Relaxed structures: Co2Pt2Ni3

In Co2Pt2Ni3, every Co atom was replaced by Mn, Fe or Pd. Each began in the structure of Co2Pt2Ni3, and the atoms and the lattice relaxed within its symmetry.

Co2Pt2Ni3 (Cmmm), spin-polarized, relaxed in PBEsol (VASP):
{"group": "Cmmm", "cell": {"a": 3.808, "b": 17.065, "c": 2.585}, "sites": [["Co", "4i", 0, 0.2132, 0], ["Ni", "2c", 0, 0.5, 0.5], ["Ni", "4i", 0, 0.0693, 0], ["Pt", "4j", 0, 0.353, 0.5]]}

Mn2Pt2Ni3 (Cmmm), spin-polarized, relaxed in PBEsol (VASP):
{"group": "Cmmm", "cell": {"a": 3.803, "b": 16.963, "c": 2.589}, "sites": [["Mn", "4i", 0, 0.2165, 0], ["Ni", "2c", 0, 0.5, 0.5], ["Ni", "4i", 0, 0.0703, 0], ["Pt", "4j", 0, 0.3523, 0.5]]}

Pd2Pt2Ni3 (Cmmm), spin-polarized, unstable to distortion according to a learned potential, relaxed in PBEsol (VASP):
{"group": "Cmmm", "cell": {"a": 3.626, "b": 19.571, "c": 2.639}, "sites": [["Ni", "2c", 0, 0.5, 0.5], ["Ni", "4i", 0, 0.0615, 0], ["Pd", "4i", 0, 0.2033, 0], ["Pt", "4j", 0, 0.373, 0.5]]}

Pd2Pt2Ni3 (Cmmm), held on the lattice of Co2Pt2Ni3, spin-polarized, relaxed in r2SCAN (VASP):
{"group": "Cmmm", "cell": {"a": 3.849, "b": 17.216, "c": 2.609}, "sites": [["Ni", "2c", 0, 0.5, 0.5], ["Ni", "4i", 0, 0.0643, 0], ["Pd", "4i", 0, 0.2063, 0], ["Pt", "4j", 0, 0.3644, 0.5]]}

Pd2Pt2Ni3 (Cmmm), held on the lattice of Co2Pt2Ni3, spin-polarized, relaxed in PBEsol (VASP):
{"group": "Cmmm", "cell": {"a": 3.808, "b": 17.065, "c": 2.585}, "sites": [["Ni", "2c", 0, 0.5, 0.5], ["Ni", "4i", 0, 0.0645, 0], ["Pd", "4i", 0, 0.2064, 0], ["Pt", "4j", 0, 0.3642, 0.5]]}
